Crystal record: CeRhAg2In3 (P-4m2)

This crystal was modelled from CeRhCd2In3 (P-4m2; itself made from CeRhIn5 by substitution) by replacing Cd by Ag.

Method
Structure relaxed by PBEsol in the program VASP. Relaxed separately: the machine-learned potential MACE-MPA-0.

Computing times, on virtual CPUs of a shared server
Method | k-points | One run
PBEsol (VASP) | 9×9×5 | 3.2 min on 6 CPUs
MACE-MPA-0 | n/a | under 1 s on 1 CPU
One run is the wall time to compute the 7-atom cell from scratch, at fixed geometry with those k-points, plus any analysis of its bands, orbitals and charges, which differs between methods.

A machine-learned potential finds that this structure, once disturbed, distorts and gains at least 52 meV per atom. The density of states is a broadened average over interpolated bands, and can be 20% or more from the value at the Fermi level itself. The spins were started parallel, and another order may lie lower.

Structure
{"space_group": "P-4m2 (No. 115)", "abc_angstrom": [4.716, 4.716, 6.894], "angles": [90, 90, 90], "sites": [["Rh", "1d", 0, 0, 0.5], ["Ag", "2g", 0.5, 0, 0.2741], ["In", "1b", 0.5, 0.5, 0], ["In", "2g", 0, 0.5, 0.3242], ["Ce", "1a", 0, 0, 0]]}

Stability
At 0 K, MACE-MPA-0 finds it unstable, with imaginary vibration in a supercell of 56 atoms (down to 59i cm⁻¹).

Properties
Formation energy (eV/atom): PBEsol gives −0.181, MACE-MPA-0 gives −0.220
Spin moment per atom (μB): PBEsol gives 0.11
Volume per atom (Å³): PBEsol gives 21.91, MACE-MPA-0 gives 23.61
Bulk modulus (GPa): MACE-MPA-0 gives 60
Density of states at E_F (states/eV per atom): PBEsol gives 1.34

It has no band gap in PBEsol, and the states at the Fermi level are mainly Ce f.